Mg2Mn2S3Se (Cm)

Mg2Mn2S3Se was built from Mg2Cd2S3Se (R3m; itself made from CdS by substitution) by replacing Cd by Mn.

We optimised the atoms and lattice with plane-wave HSE06 in VASP, keeping the symmetry. For comparison we relaxed it with r2SCAN (VASP).

Computing times, on virtual CPUs of a shared Intel Xeon server
Method | k-points | One run
HSE06 (VASP) | 3×2×1 | not given
r2SCAN (VASP) | 7×4×2 | not given
TASK (VASP) | 7×4×2 | not given
M06-2X (VASP) | 4×2×1 | not given
PBEsol+DMFT (w2dynamics) | 10×10×10 | 13 min on 16 CPUs
One run is the wall time to compute the 16-atom cell from scratch, at fixed geometry with those k-points, plus any analysis of its bands, orbitals and charges, which differs between methods. Semilocal runs correct the energies, forces and stresses of HSE06 (VASP) for a coarse k-mesh, and a single run's time leaves them out. DMFT's k-points and times are for primitive cells, which can have fewer atoms, and one run covers its bands and all the iterations of its loop.

The relaxed crystal lies within 0.1 Å of the higher symmetry R3m. In a test of crystals so near a higher symmetry, about one in twenty had stopped over 1 meV per atom short of its minimum. The formation energy's elemental references include antiferromagnetic fcc Mn and the S8 molecule. The HSE06 k-mesh is coarse, which can put its gap about 0.1 eV off. Bulk Mg2Mn2S3Se was computed with one antiparallel order, which can lower its symmetry. At its relaxed geometry under PBEsol, the parallel order ends about 215 meV per magnetic atom higher, and no other order was tried.

The crystal is monoclinic (Cm). Its 16-atom cell in fractional coordinates:
a, b, c = 4.05, 6.958, 13.437 Å; α, β, γ = 79.96°, 90°, 90°
Mg 0 0.7505 0.7471
Mg 0 0.2463 0.2591
Mg 0.5 0.2505 0.7471
Mg 0.5 0.7463 0.2591
S 0 0.065 0.8063
S 0 0.8129 0.5617
S 0.5 0.0608 0.3182
S 0.5 0.565 0.8062
S 0.5 0.3129 0.5617
S 0 0.5608 0.3182
Se 0 0.3115 0.0644
Se 0.5 0.8115 0.0644
Mn 0 0.0033 0.9904
Mn 0.5 0.9998 0.5029
Mn 0.5 0.5033 0.9904
Mn 0 0.4998 0.5029

At 0 K, the machine-learned potential SevenNet-0+D3(BJ) finds no imaginary vibration in a supercell of 64 atoms.

Method | Band gap (eV) | Formation energy (eV/atom) | Volume per atom (Å³)
HSE06 | 3.09 | −1.329 | 23.31
r2SCAN | 2.11 | −1.339 | 22.92

In HSE06 the valence edge is mainly Se p and Mn d. M06-2X typically makes a semiconductor's gap 2.3 eV too wide. The hybrid M06-2X in the program VASP disagrees on the band gap, giving 5.24 eV. PBEsol in the program VASP disagrees on the band gap, giving 1.06 eV. MS2 in the program VASP has no result, as it failed a test of convergence. Dynamical mean-field theory (PBEsol+DMFT in w2dynamics; U = 6 eV and J = 0.76 eV on Mn d; a static U of 3 eV on S p and 3 eV on Se p) describes the paramagnet at 600 K. Such results depend on U and J, and a gap is typically 0.6 eV off. The paramagnet is an insulator, whose gap is set by a wide band with few states. It has a gap of about 2.5 eV and unscreened d moments of up to 4.8 μB.